Crystal record: CsRb2As (Fm-3m)

This crystal was derived from CsK2As (Fm-3m) by replacing K by Rb.

How was it computed?
Structure relaxed by HSE06 in the program VASP. Also run on that structure: LDA+SOC (VASP). Relaxed separately: r2SCAN (VASP).

Computing times, on virtual CPUs of a shared Intel Xeon server
Method | k-points | One run
HSE06 (VASP) | 4×4×4 | not given
r2SCAN (VASP) | 6×6×6 | not given
LDA+SOC (VASP) | 6×6×6 | not given
SCAN (GPAW) | 6×6×6 | 72 s on 2 CPUs
SCAN+rVV10 (VASP) | 6×6×6 | not given
PBE0 (VASP) | 3×3×3 | not given
One run is the wall time to compute the 4-atom cell from scratch, at fixed geometry with those k-points, plus any analysis of its bands, orbitals and charges, which differs between methods. Semilocal runs correct the energies, forces and stresses of HSE06 (VASP) for a coarse k-mesh, and a single run's time leaves them out.

What does the calculation predict?
Property | HSE06 | r2SCAN | LDA+SOC
Band gap (eV) | 1.20 | 1.18 | 0.31
Formation energy (eV/atom) | −0.268 | −0.404 | n/a
Volume per atom (Å³) | 39.93 | 39.25 | n/a
Harmonic-mean electron mass (m_e) | n/a | 0.169 | n/a
Harmonic-mean hole mass (m_e) | n/a | 0.90 | n/a

In HSE06 the gap is indirect; the valence edge is mainly As p; the conduction edge is mainly As s, Rb s and Cs s. PBE0 typically makes a semiconductor's gap 0.5 eV too wide. The hybrid PBE0 in the program VASP disagrees on the band gap, giving 1.80 eV.

What is known of its stability?
At 0 K, PBEsol in the program Quantum ESPRESSO finds no imaginary vibration at the zone centre, though the machine-learned potential PET-OMAD-S finds a vibration that is very soft or unstable.

Where are the atoms?
data_CsRb2As
_symmetry_space_group_name_H-M 'Fm-3m'
_symmetry_Int_Tables_number 225
_cell_length_a 8.612
_cell_length_b 8.612
_cell_length_c 8.612
_cell_angle_alpha 90
_cell_angle_beta 90
_cell_angle_gamma 90
loop_
_atom_site_label
_atom_site_fract_x
_atom_site_fract_y
_atom_site_fract_z
Rb1 0.25 0.25 0.25
As1 0 0 0.5
Cs1 0 0 0